Crystal record: MgSn2 (R-3m)

MgSn2 was built from MgSi2 (R-3m) by replacing Si by Sn.

Method
The geometry is from r2SCAN (VASP, 500 eV cutoff) under symmetry constraints. Values from PBEsol (VASP) follow a separate relaxation.

Computing times, on virtual CPUs of a shared AMD EPYC server
Method | k-points | One run
r2SCAN (VASP) | 11×11×11 | 4.3 min on 1 CPU
PBEsol (VASP) | 11×11×11 | 1.7 min on 1 CPU
r2SCAN+rVV10 (VASP) | 11×11×11 | 3 min on 2 CPUs
MS1 (VASP) | 11×11×11 | 5.1 min on 1 CPU
HSE06 (VASP) | 10×10×10 | 12 min on 16 CPUs
One run is the wall time to compute the 3-atom cell from scratch, at fixed geometry with those k-points, plus any analysis of its bands, orbitals and charges, which differs between methods. HSE06 (VASP) takes its exact exchange from every second k-point along each axis.

The cell's proportions changed by 25% as it relaxed. The thermal expansion is from quasi-harmonic theory to first order, for the perfect crystal. Against 74 measured crystals, r2SCAN's mean coefficient was typically 10% off, and one time in ten 30% or more. PBEsol's was no worse, at 9% and 21%. The phonons were computed in supercells, with k-meshes of their own and a smearing of 0.3 eV. The learned potential's expansion is only a rough guide: typically 10% off PBEsol's, and at times a third or more. A metal's electrons add a small part, which the learned potential leaves out. The heat capacity is that of harmonic phonons and any free electrons at the static lattice, with the work of expansion. Against 65 measured crystals, the heat capacity in r2SCAN or PBEsol was typically 1.5% off, and one time in ten 5% or more.

Structure
data_MgSn2
_symmetry_space_group_name_H-M 'R-3m'
_symmetry_Int_Tables_number 166
_cell_length_a 4.523
_cell_length_b 4.523
_cell_length_c 14.003
_cell_angle_alpha 90
_cell_angle_beta 90
_cell_angle_gamma 120
loop_
_atom_site_label
_atom_site_fract_x
_atom_site_fract_y
_atom_site_fract_z
Mg1 0 0 0
Sn1 0 0 0.22

Stability
At 0 K, r2SCAN finds no imaginary vibration at the zone centre.

Properties
Property | r2SCAN | PBEsol
Formation energy (eV/atom) | −0.038 | −0.088
Volume per atom (Å³) | 27.57 | 27.03
Mean linear thermal expansion coefficient at 300 K (10⁻⁶/K) | 16.7 | 15.6
Heat capacity at constant pressure at 300 K (J/(K·mol of atoms)) | 24.8 | 24.8

It has no band gap in r2SCAN. It has none in HSE06 either. Local-orbital vdW-DF2 in the program SIESTA disagrees on the volume per atom, giving 32.17 Å³.